In2ScAl5N8 (Cm)

In2ScAl5N8 was built from In2GaAl5N8 (Cm; itself made from AlN by substitution) by replacing Ga by Sc.

The geometry is from r2SCAN (our DFT code, 500 eV cutoff) under symmetry constraints. Single-point runs followed with G0W0@r2SCAN (VASP). Values from PBEsol (our DFT code) follow a separate relaxation.

Computing times, on virtual CPUs of a shared Intel Xeon server
Method | k-points | One run
r2SCAN (our DFT code) | 8×8×8 | 2.4 min on 12 CPUs
PBEsol (our DFT code) | 8×8×8 | 3.3 min on 8 CPUs
r2SCAN+D3(BJ)-ATM (our DFT code) | 8×8×8 | 3.2 min on 4 CPUs
DD-r2SCANH (our DFT code) | 5×5×5 | 8.7 min on 16 CPUs
HSE06 (VASP) | 5×5×5 | not given
G0W0@r2SCAN (VASP) | 3×3×3 | not given
evGW0@r2SCAN (VASP) | 3×3×3 | not given
One run is the wall time to compute the 16-atom cell from scratch, at fixed geometry with those k-points, plus any analysis of its bands, orbitals and charges, which differs between methods. One run of DD-r2SCANH (our DFT code) leaves out the run for its permittivity.

The G0W0@r2SCAN gap is rough, as its basis and k-mesh aren't fully converged.

data_In2ScAl5N8
_symmetry_space_group_name_H-M 'Cm'
_symmetry_Int_Tables_number 8
_cell_length_a 11.928
_cell_length_b 3.248
_cell_length_c 11.391
_cell_angle_alpha 90
_cell_angle_beta 119
_cell_angle_gamma 90
loop_
_atom_site_label
_atom_site_fract_x
_atom_site_fract_y
_atom_site_fract_z
N1 0.0559 0 0.8659
N2 0.8074 0 0.0576
N3 0.5389 0 0.0998
N4 0.3138 0 0.334
N5 0.0752 0 0.3477
N6 0.8121 0 0.5648
N7 0.5565 0 0.633
N8 0.3164 0 0.8363
Al1 0.2477 0 0.9556
Al2 0.498 0 0.9176
Al3 0.992 0 0.1549
Al4 0.2576 0 0.4585
Al5 0.9969 0 0.6732
Sc1 0.7551 0 0.7147
In1 0.7429 0 0.2033
In2 0.5136 0 0.4231

Band gap (eV): r2SCAN gives 2.46, G0W0@r2SCAN gives 3.29, PBEsol gives 1.99
Formation energy (eV/atom): r2SCAN gives −1.197, PBEsol gives −1.062
Volume per atom (Å³): r2SCAN gives 12.06, PBEsol gives 12.04
Mean static permittivity: r2SCAN gives 9.9, PBEsol gives 10.5

In r2SCAN the gap is indirect; the valence edge is mainly N p. The self-consistent evGW0@r2SCAN in the program VASP gives a band gap of 3.44 eV.

At 0 K, r2SCAN finds no imaginary vibration at the zone centre.